Relaxed structures: Hf11CdSi8

A second Cd atom was put on Hf sites at different distances from the first, in Cd-doped Hf3Si2. All runs used one cell of 20 atoms, in which the atoms and the lattice relaxed.

Hf11CdSi8 (I4/m), relaxed in r2SCAN:
{"group": "I4/m", "cell": {"a": 9.876, "c": 7.331}, "sites": [["Cd", "2a", 0, 0, 0], ["Hf", "2b", 0, 0, 0.5], ["Hf", "4c", 0, 0.5, 0], ["Hf", "16i", 0.0765, 0.2508, 0.2487], ["Si", "8h", 0.1242, 0.7524, 0.5], ["Si", "8h", 0.1309, 0.7421, 0]]}

Hf11CdSi8 (I4/m), relaxed in PBEsol:
{"group": "I4/m", "cell": {"a": 9.826, "c": 7.265}, "sites": [["Cd", "2a", 0, 0, 0], ["Hf", "2b", 0, 0, 0.5], ["Hf", "4c", 0, 0.5, 0], ["Hf", "16i", 0.0763, 0.7494, 0.2486], ["Si", "8h", 0.1242, 0.2479, 0.5], ["Si", "8h", 0.1302, 0.2576, 0]]}

Hf5CdSi4 (P1), close pair, relaxed in r2SCAN:
20
Lattice="-0.0035 -0.0073 7.4393 6.9699 0.0429 3.7162 0.0448 6.9663 3.7127" pbc="T T T"
Hf 0.005 -0.002 3.719
Si 4.282 0.933 3.731
Si 0.851 2.56 3.65
Cd 0.055 6.948 3.73
Cd 1.311 4.626 5.536
Hf 2.269 1.257 5.602
Hf 5.764 2.304 5.552
Hf 4.725 5.81 5.598
Si 4.394 0.899 7.425
Si 6.051 4.273 7.366
Si 0.871 2.663 7.5
Hf 3.49 3.503 7.472
Si 2.647 6.146 7.47
Hf 2.308 1.219 9.293
Hf 5.769 2.315 9.294
Hf 1.239 4.706 9.312
Hf 4.754 5.787 9.277
Hf 3.495 3.51 11.124
Si 2.768 6.12 11.116
Si 6.091 4.399 11.199

Hf5CdSi4 (P1), close pair, relaxed in PBEsol:
20
Lattice="-0.0032 -0.0066 7.3577 6.9383 0.0375 3.6758 0.0393 6.9356 3.6726" pbc="T T T"
Si 0.849 2.547 3.609
Hf 0.006 -0.003 3.672
Si 4.269 0.926 3.693
Cd 0.05 6.918 3.695
Hf 2.255 1.248 5.539
Hf 5.739 2.294 5.49
Cd 1.287 4.597 5.473
Hf 4.702 5.786 5.539
Si 4.375 0.896 7.341
Si 6.022 4.259 7.289
Si 0.87 2.647 7.417
Hf 3.472 3.485 7.389
Si 2.629 6.11 7.38
Hf 2.301 1.214 9.19
Hf 5.742 2.298 9.196
Hf 1.233 4.688 9.211
Hf 4.726 5.758 9.176
Hf 3.477 3.493 11.006
Si 2.741 6.089 11.002
Si 6.06 4.379 11.078

Hf5CdSi4 (P4/m), middle pair, relaxed in r2SCAN:
{"group": "P4/m", "cell": {"a": 6.917, "c": 3.717}, "sites": [["Cd", "1a", 0, 0, 0], ["Hf", "1c", 0.5, 0.5, 0], ["Hf", "4k", 0.174, 0.675, 0.5], ["Si", "4j", 0.1281, 0.3858, 0]]}

Hf5CdSi4 (P4/m), middle pair, relaxed in PBEsol:
{"group": "P4/m", "cell": {"a": 6.883, "c": 3.685}, "sites": [["Cd", "1a", 0, 0, 0], ["Hf", "1c", 0.5, 0.5, 0], ["Hf", "4k", 0.1736, 0.6751, 0.5], ["Si", "4j", 0.1284, 0.385, 0]]}

Hf5CdSi4 (Imma), far pair, relaxed in r2SCAN:
{"group": "Imma", "cell": {"a": 7.299, "b": 9.912, "c": 9.844}, "sites": [["Cd", "4a", 0, 0, 0], ["Hf", "4b", 0, 0, 0.5], ["Hf", "8g", 0.25, 0.0759, 0.25], ["Hf", "8i", 0.2484, 0.25, 0.9241], ["Si", "4e", 0, 0.25, 0.1336], ["Si", "4e", 0, 0.25, 0.3777], ["Si", "8h", 0, 0.1286, 0.7405]]}

Hf5CdSi4 (Imma), far pair, relaxed in PBEsol:
{"group": "Imma", "cell": {"a": 7.236, "b": 9.862, "c": 9.79}, "sites": [["Cd", "4a", 0, 0, 0], ["Hf", "4b", 0, 0, 0.5], ["Hf", "8g", 0.25, 0.0759, 0.75], ["Hf", "8i", 0.2482, 0.25, 0.076], ["Si", "4e", 0, 0.25, 0.6224], ["Si", "4e", 0, 0.25, 0.8673], ["Si", "8h", 0, 0.128, 0.2588]]}
